Crystal record: BaCa3Ir2Ag2N2 (Fmmm)

BaCa3Ir2Ag2N2 was built from Ba2IrAgN (P4/mmm) by replacing 75% of the Ba by Ca in an ordered pattern.

Method
r2SCAN: meta-GGA DFT (our DFT code), gave the structure
HSE06: hybrid DFT (our DFT code), relaxed for itself
PBEsol: plane-wave DFT (our DFT code), relaxed for itself
MACE-MPA-0: machine-learned potential, relaxed for itself

Computing times, on virtual CPUs of a shared AMD EPYC server
Method | k-points | One run
r2SCAN (our DFT code) | 6×6×6 | 98 s on 1 CPU
PBEsol (our DFT code) | 6×6×6 | 60 s on 1 CPU
LAK (VASP) | 6×6×6 | not given
r2SCAN-L (VASP) | 6×6×6 | not given
HSE06 (our DFT code) | 6×6×6 | 2.4 min on 8 CPUs
MACE-MPA-0 | n/a | under 1 s on 1 CPU
One run is the wall time to compute the 10-atom cell from scratch, at fixed geometry with those k-points, plus any analysis of its bands, orbitals and charges, which differs between methods.

HSE06 tends to make a metal's bands too wide and its moments too large, so a GGA is often nearer to measurement. The density of states is a broadened average over interpolated bands, and can be 20% or more from the value at the Fermi level itself.

Structure
Orthorhombic, Fmmm (No. 69), with a = 7.529 Å, b = 10.307 Å, c = 10.756 Å
N 8i (0, 0, 0.2611)
Ag 8e (1/4, 1/4, 0)
Ca 8c (0, 1/4, 1/4), 4b (0, 0, 1/2)
Ba 4a (0, 0, 0)
Ir 8d (1/4, 0, 1/4)

Properties
Property | r2SCAN | HSE06 | PBEsol | MACE-MPA-0
Formation energy (eV/atom) | −0.571 | −0.477 | −0.527 | −0.464
Volume per atom (Å³) | 20.87 | 21.07 | 20.22 | 21.53
Bulk modulus (GPa) | n/a | n/a | 81 | 57
Density of states within 0.4 eV of E_F (states/eV per atom) | 0.37 | 0.34 | 0.37 | n/a
Shear modulus (GPa) | n/a | n/a | 41 | 28
Debye temperature from elasticity (K) | n/a | n/a | 290 | 243

It has no band gap in r2SCAN. It has none in HSE06 either.

Stability
At 0 K, r2SCAN finds no imaginary vibration at the zone centre, though MACE-MPA-0 finds a vibration that is very soft or unstable. Its r2SCAN energy of mixing from Ba2IrAgN and Ca2IrAgN in the P4/mmm structure is +52 meV/atom.